Relaxed structures: Na6S5O

Biaxial strain was applied to Na6S5O in the (0001) plane. Positive strain is tensile. Indices refer to the conventional cell of the ordered crystal (P31m). The atoms and the rest of the lattice relaxed, so that the only stress is the imposed one.

Na6S5O (P31m), relaxed in BLYP (SIESTA):
{"group": "P31m", "cell": {"a": 7.64, "c": 5.567}, "sites": [["Na", "3c", 0, 0.3669, 0.9663], ["Na", "3c", 0, 0.707, 0.4488], ["O", "1a", 0, 0, 0.3633], ["S", "1a", 0, 0, 0.0407], ["S", "2b", "1/3", "2/3", 0.2632], ["S", "2b", "1/3", "2/3", 0.6622]]}

Na6S5O (P31m), -0.5% biaxial strain in the (0001) plane, relaxed in PBEsol (VASP):
{"group": "P31m", "cell": {"a": 7.393, "c": 5.217}, "sites": [["Na", "3c", 0, 0.3704, 0.98], ["Na", "3c", 0, 0.7208, 0.4806], ["O", "1a", 0, 0, 0.2723], ["S", "1a", 0, 0, 0.9438], ["S", "2b", "1/3", "2/3", 0.2719], ["S", "2b", "1/3", "2/3", 0.6792]]}

Na6S5O (P31m), -0.5% biaxial strain in the (0001) plane, relaxed in BLYP (SIESTA):
{"group": "P31m", "cell": {"a": 7.6, "c": 5.577}, "sites": [["Na", "3c", 0, 0.3678, 0.9668], ["Na", "3c", 0, 0.7073, 0.4506], ["O", "1a", 0, 0, 0.3587], ["S", "1a", 0, 0, 0.0369], ["S", "2b", "1/3", "2/3", 0.2639], ["S", "2b", "1/3", "2/3", 0.662]]}

Na6S5O (P31m), -1% biaxial strain in the (0001) plane, relaxed in PBEsol (VASP):
{"group": "P31m", "cell": {"a": 7.356, "c": 5.225}, "sites": [["Na", "3c", 0, 0.3704, 0.981], ["Na", "3c", 0, 0.7214, 0.4813], ["O", "1a", 0, 0, 0.2677], ["S", "1a", 0, 0, 0.9398], ["S", "2b", "1/3", "2/3", 0.2731], ["S", "2b", "1/3", "2/3", 0.6796]]}

Na6S5O (P31m), -1% biaxial strain in the (0001) plane, relaxed in BLYP (SIESTA):
{"group": "P31m", "cell": {"a": 7.562, "c": 5.586}, "sites": [["Na", "3c", 0, 0.3685, 0.9675], ["Na", "3c", 0, 0.7077, 0.4524], ["O", "1a", 0, 0, 0.3538], ["S", "1a", 0, 0, 0.0327], ["S", "2b", "1/3", "2/3", 0.2648], ["S", "2b", "1/3", "2/3", 0.6622]]}

Na6S5O (P31m), -1.5% biaxial strain in the (0001) plane, relaxed in PBEsol (VASP):
{"group": "P31m", "cell": {"a": 7.319, "c": 5.235}, "sites": [["Na", "3c", 0, 0.3706, 0.9818], ["Na", "3c", 0, 0.722, 0.4818], ["O", "1a", 0, 0, 0.2642], ["S", "1a", 0, 0, 0.937], ["S", "2b", "1/3", "2/3", 0.2742], ["S", "2b", "1/3", "2/3", 0.6797]]}

Na6S5O (P31m), -1.5% biaxial strain in the (0001) plane, relaxed in r2SCAN (our DFT code):
{"group": "P31m", "cell": {"a": 7.306, "c": 5.312}, "sites": [["Na", "3c", 0, 0.3726, 0.9809], ["Na", "3c", 0, 0.722, 0.48], ["O", "1a", 0, 0, 0.2693], ["S", "1a", 0, 0, 0.9458], ["S", "2b", "1/3", "2/3", 0.2758], ["S", "2b", "1/3", "2/3", 0.6753]]}

Na6S5O (P31m), -1.5% biaxial strain in the (0001) plane, relaxed in BLYP (SIESTA):
{"group": "P31m", "cell": {"a": 7.524, "c": 5.597}, "sites": [["Na", "3c", 0, 0.3692, 0.9679], ["Na", "3c", 0, 0.7081, 0.4537], ["O", "1a", 0, 0, 0.3497], ["S", "1a", 0, 0, 0.0296], ["S", "2b", "1/3", "2/3", 0.2657], ["S", "2b", "1/3", "2/3", 0.6622]]}

Na6S5O (P31m), -1.5% biaxial strain in the (0001) plane, other dimensions held, relaxed in PBEsol (VASP):
{"group": "P31m", "cell": {"a": 7.319, "c": 5.208}, "sites": [["Na", "3c", 0, 0.3699, 0.9825], ["Na", "3c", 0, 0.7223, 0.4826], ["O", "1a", 0, 0, 0.2611], ["S", "1a", 0, 0, 0.9322], ["S", "2b", "1/3", "2/3", 0.2741], ["S", "2b", "1/3", "2/3", 0.6815]]}

Na6S5O (P31m), -1.5% biaxial strain in the (0001) plane, other dimensions held, relaxed in BLYP (SIESTA):
{"group": "P31m", "cell": {"a": 7.524, "c": 5.568}, "sites": [["Na", "3c", 0, 0.3691, 0.968], ["Na", "3c", 0, 0.7085, 0.4548], ["O", "1a", 0, 0, 0.348], ["S", "1a", 0, 0, 0.0261], ["S", "2b", "1/3", "2/3", 0.2653], ["S", "2b", "1/3", "2/3", 0.6634]]}
